Crystal record: V3CoNi2Si3 (P3m1)

The starting structure is that of NiSi2 (Fm-3m), with 1/3 of the Ni replaced by Co and 1/2 of the Si replaced by V in one ordered arrangement.

We optimised the atoms and lattice with plane-wave r2SCAN in VASP, keeping the symmetry. We then ran RPA@r2SCAN (VASP) on the result. For comparison we relaxed it with PBEsol (VASP) and the machine-learned potential SevenNet-0.

Computing times, on virtual CPUs of a shared Intel Xeon server
Method | k-points | One run
r2SCAN (VASP) | 10×10×3 | not given
r2SCAN (GPAW) | 10×10×3 | 3.7 min on 6 CPUs
PBEsol (VASP) | 10×10×3 | not given
TPSS (VASP) | 10×10×3 | not given
MN15-L (VASP) | 10×10×3 | not given
RPA@r2SCAN (VASP) | n/a | not given
SevenNet-0 | n/a | under 1 s on 1 CPU
One run is the wall time to compute the 9-atom cell from scratch, at fixed geometry with those k-points, plus any analysis of its bands, orbitals and charges, which differs between methods. The RPA's time for a cell covers about twenty starts of its program, on the primitive cell and several k-meshes, which count as one run.

The properties listed below are for a state with no moment on Co or Ni. The RPA's numerical error is about 5 meV per atom in a crystal with a clear gap and 15 in one without, or at times three times that, so it doesn't resolve smaller differences. Its formation energies count from magnetic elements whose own energies can be 0.1 to 0.2 eV per atom off. The density of states is a broadened average over interpolated bands, and can be 20% or more from the value at the Fermi level itself.

The crystal is trigonal (P3m1). Its primitive cell in extended XYZ format, in Å:
9
Lattice="3.7216 0 0 -1.8608 3.223 0 0 0 10.0422" pbc="T T T"
Si 0 0 2.586
Si 1.861 1.074 5.719
Si 0 2.149 4.2
V 0 0 7.504
V 1.861 1.074 0.986
V 0 2.149 9.077
Co 1.861 1.074 3.369
Ni 0 0 0.223
Ni 0 2.149 6.505

Method | Formation energy (eV/atom) | Volume per atom (Å³) | Density of states at E_F (states/eV per atom)
r2SCAN | −0.080 | 13.38 | 0.76
PBEsol | −0.136 | 13.25 | 0.86
RPA@r2SCAN | −0.012 | n/a | n/a
SevenNet-0 | −0.199 | 13.69 | n/a

It has no band gap in r2SCAN, and the states at the Fermi level are mainly V d.

At 0 K, SevenNet-0 finds almost no stiffness against one strain.